Relaxed structures: CdCl2

In CdCl2, one Cd atom in 12 was replaced by Mg, Zn or Ga. All runs used one cell of 36 atoms, in which the atoms and the lattice relaxed.

CdCl2 (C2/m), relaxed in rev-vdW-DF2 (VASP):
{"group": "C2/m", "cell": {"a": 6.678, "b": 3.855, "c": 6.214, "beta": 111.0}, "sites": [["Cd", "2a", 0, 0, 0], ["Cl", "4i", 0.2499, 0.5, 0.2497]]}

Mg substituting for Cd in CdCl2 (C2/m), 1 in 12, relaxed in rev-vdW-DF2 (VASP):
{"group": "C2/m", "cell": {"a": 16.051, "b": 11.512, "c": 11.823, "beta": 125.56}, "sites": [["Cd", "2d", 0, 0.5, 0.5], ["Cd", "4g", 0, 0.3316, 0], ["Cd", "4h", 0, 0.1676, 0.5], ["Cd", "4i", 0.2499, 0.5, 0.2517], ["Cd", "8j", 0.248, 0.1656, 0.2481], ["Cl", "4i", 0.0618, 0.5, 0.1871], ["Cl", "4i", 0.0629, 0, 0.6868], ["Cl", "4i", 0.1783, 0, 0.0565], ["Cl", "4i", 0.1879, 0.5, 0.5629], ["Cl", "8j", 0.0585, 0.1583, 0.1803], ["Cl", "8j", 0.0637, 0.3338, 0.6889], ["Cl", "8j", 0.1874, 0.3335, 0.0627], ["Cl", "8j", 0.1881, 0.1682, 0.5624], ["Mg", "2a", 0, 0, 0]]}

Zn substituting for Cd in CdCl2 (C2/m), 1 in 12, relaxed in rev-vdW-DF2 (VASP):
{"group": "C2/m", "cell": {"a": 16.032, "b": 11.492, "c": 11.815, "beta": 125.6}, "sites": [["Cd", "2d", 0, 0.5, 0.5], ["Cd", "4g", 0, 0.3309, 0], ["Cd", "4h", 0, 0.1678, 0.5], ["Cd", "4i", 0.2499, 0.5, 0.252], ["Cd", "8j", 0.2472, 0.1651, 0.2473], ["Cl", "4i", 0.0617, 0.5, 0.187], ["Cl", "4i", 0.0629, 0, 0.6868], ["Cl", "4i", 0.176, 0, 0.0546], ["Cl", "4i", 0.1881, 0.5, 0.5629], ["Cl", "8j", 0.0575, 0.1563, 0.1789], ["Cl", "8j", 0.064, 0.334, 0.6894], ["Cl", "8j", 0.1874, 0.3335, 0.0624], ["Cl", "8j", 0.1884, 0.1687, 0.5624], ["Zn", "2a", 0, 0, 0]]}

Ga substituting for Cd in CdCl2 (C2/m), 1 in 12, spin-polarized, relaxed in rev-vdW-DF2 (VASP):
{"group": "C2/m", "cell": {"a": 16.072, "b": 11.55, "c": 11.823, "beta": 125.43}, "sites": [["Cd", "2d", 0, 0.5, 0.5], ["Cd", "4g", 0, 0.3328, 0], ["Cd", "4h", 0, 0.1669, 0.5], ["Cd", "4i", 0.25, 0.5, 0.2503], ["Cd", "8j", 0.2493, 0.1663, 0.2495], ["Cl", "4i", 0.0624, 0.5, 0.1873], ["Cl", "4i", 0.0626, 0, 0.6873], ["Cl", "4i", 0.1858, 0, 0.061], ["Cl", "4i", 0.1878, 0.5, 0.5629], ["Cl", "8j", 0.0617, 0.1651, 0.1865], ["Cl", "8j", 0.0629, 0.3335, 0.6877], ["Cl", "8j", 0.1874, 0.3332, 0.0627], ["Cl", "8j", 0.1877, 0.167, 0.5626], ["Ga", "2a", 0, 0, 0]]}
